Tetragonal ZrRu2SiGe from first principles

ZrRu2SiGe was derived from ZrRu2Si2 (I4/mmm) by replacing 50% of the Si by Ge in an ordered pattern.

Our DFT code relaxed the cell in r2SCAN, with our DFT code's soft PAW datasets, plane waves to 500 eV, Gaussian smearing of 0.1 eV. A copy was also relaxed with the hybrid HSE06 (our DFT code) and PBEsol (our DFT code).

Computing times, on virtual CPUs of a shared Intel Xeon server
Method | k-points | One run
r2SCAN (our DFT code) | 10×10×10 | 79 s on 1 CPU
PBEsol (our DFT code) | 10×10×10 | 55 s on 1 CPU
LAK (VASP) | 10×10×10 | not given
MS-PBEl (VASP) | 10×10×10 | not given
HSE06 (our DFT code) | 8×8×8 | 78 s on 4 CPUs
HISS (our DFT code) | 8×8×8 | 79 s on 4 CPUs
PBEsol+DMFT (w2dynamics) | 12×12×12 | not given
One run is the wall time to compute the 5-atom cell from scratch, at fixed geometry with those k-points, plus any analysis of its bands, orbitals and charges, which differs between methods. DMFT's k-points and times are for primitive cells, which can have fewer atoms, and one run covers its bands and all the iterations of its loop.

HSE06 tends to make a metal's bands too wide and its moments too large, so a GGA is often nearer to measurement. The density of states is a broadened average over interpolated bands, and can be 20% or more from the value at the Fermi level itself.

The crystal is tetragonal, I4mm (No. 107), with a = 4.114 Å, c = 9.472 Å. Its sites are Ge 2a (0, 0, 0.622); Si 2a (0, 0, 0.370); Zr 2a (0, 0, 0.997); Ru 4b (0, 1/2, 0.256).

Formation energy (eV/atom): r2SCAN gives −0.675, HSE06 gives −0.802, PBEsol gives −0.645
Volume per atom (Å³): r2SCAN gives 16.03, HSE06 gives 15.85, PBEsol gives 15.81
Bulk modulus (GPa): r2SCAN gives 191, HSE06 gives 199, PBEsol gives 192
Density of states within 0.4 eV of E_F (states/eV per atom): r2SCAN gives 0.40, HSE06 gives 0.28, PBEsol gives 0.48
Shear modulus (GPa): r2SCAN gives 77, HSE06 gives 85, PBEsol gives 71
Debye temperature from elasticity (K): r2SCAN gives 406, HSE06 gives 425, PBEsol gives 390

It has no band gap in r2SCAN, and the states at the Fermi level are mainly Ru d and Zr d. It has none in HSE06 or HISS either. The machine-learned potential MACE-MPA-0 disagrees on the shear modulus, giving 48 GPa. Dynamical mean-field theory (PBEsol+DMFT in w2dynamics; U = 4.7 eV and J = 0.62 eV on Ru d) describes the paramagnet at 600 K. Such results depend on U and J. The paramagnet is a Fermi liquid. It has a mass enhancement of 1.1 and no large unscreened d moment.

At 0 K, PBEsol finds no imaginary vibration at the zone centre. Its r2SCAN energy of mixing from ZrRu2Si2 and ZrRu2Ge2 in the I4/mmm structure is −7 meV/atom.